Relaxed structures: Ti5Ge3

One point defect at a time was put into Ti5Ge3: Ti vacancy (8-fold site); Ti interstitial; H interstitial. The perfect cell has 32 atoms. Its lattice was held, and the atoms relaxed.

Ti5Ge3 (P63/mcm), relaxed in PBE (GPAW):
{"group": "P6_3/mcm", "cell": {"a": 7.584, "c": 5.215}, "sites": [["Ge", "6g", 0, 0.3898, 0.75], ["Ti", "4d", "1/3", "2/3", 0], ["Ti", "6g", 0, 0.2501, 0.25]]}

A neutral Ti vacancy (8-fold site) in Ti5Ge3 (P63/mcm), 32-atom cell, relaxed in PBE (GPAW):
{"group": "P312", "cell": {"a": 7.584, "c": 10.43}, "sites": [["Ge", "6l", 0.0027, 0.3917, 0.6259], ["Ge", "6l", 0.0047, 0.3946, 0.1205], ["Ti", "1d", "1/3", "2/3", 0.5], ["Ti", "1e", "2/3", "1/3", 0], ["Ti", "1f", "2/3", "1/3", 0.5], ["Ti", "2h", "1/3", "2/3", 0.2405], ["Ti", "2i", "2/3", "1/3", 0.2501], ["Ti", "6l", 0.247, 0.0026, 0.8735], ["Ti", "6l", 0.2495, 0.0016, 0.3752]]}

A neutral Ti interstitial in Ti5Ge3 (P63/mcm), 32-atom cell, relaxed in PBE (GPAW):
{"group": "P-31m", "cell": {"a": 7.584, "c": 10.43}, "sites": [["Ge", "6k", 0, 0.3756, 0.8761], ["Ge", "6k", 0, 0.391, 0.3801], ["Ti", "1a", 0, 0, 0], ["Ti", "2c", "1/3", "2/3", 0], ["Ti", "2d", "1/3", "2/3", 0.5], ["Ti", "4h", "1/3", "2/3", 0.2496], ["Ti", "6k", 0, 0.249, 0.6245], ["Ti", "6k", 0, 0.2769, 0.1395]]}

A neutral H interstitial in Ti5Ge3 (P63/mcm), 32-atom cell, relaxed in PBE (GPAW):
{"group": "P-31m", "cell": {"a": 7.584, "c": 10.43}, "sites": [["Ge", "6k", 0, 0.3896, 0.3748], ["Ge", "6k", 0, 0.3904, 0.8746], ["H", "1a", 0, 0, 0], ["Ti", "2c", "1/3", "2/3", 0], ["Ti", "2d", "1/3", "2/3", 0.5], ["Ti", "4h", "1/3", "2/3", 0.2498], ["Ti", "6k", 0, 0.2501, 0.6245], ["Ti", "6k", 0, 0.2509, 0.1243]]}
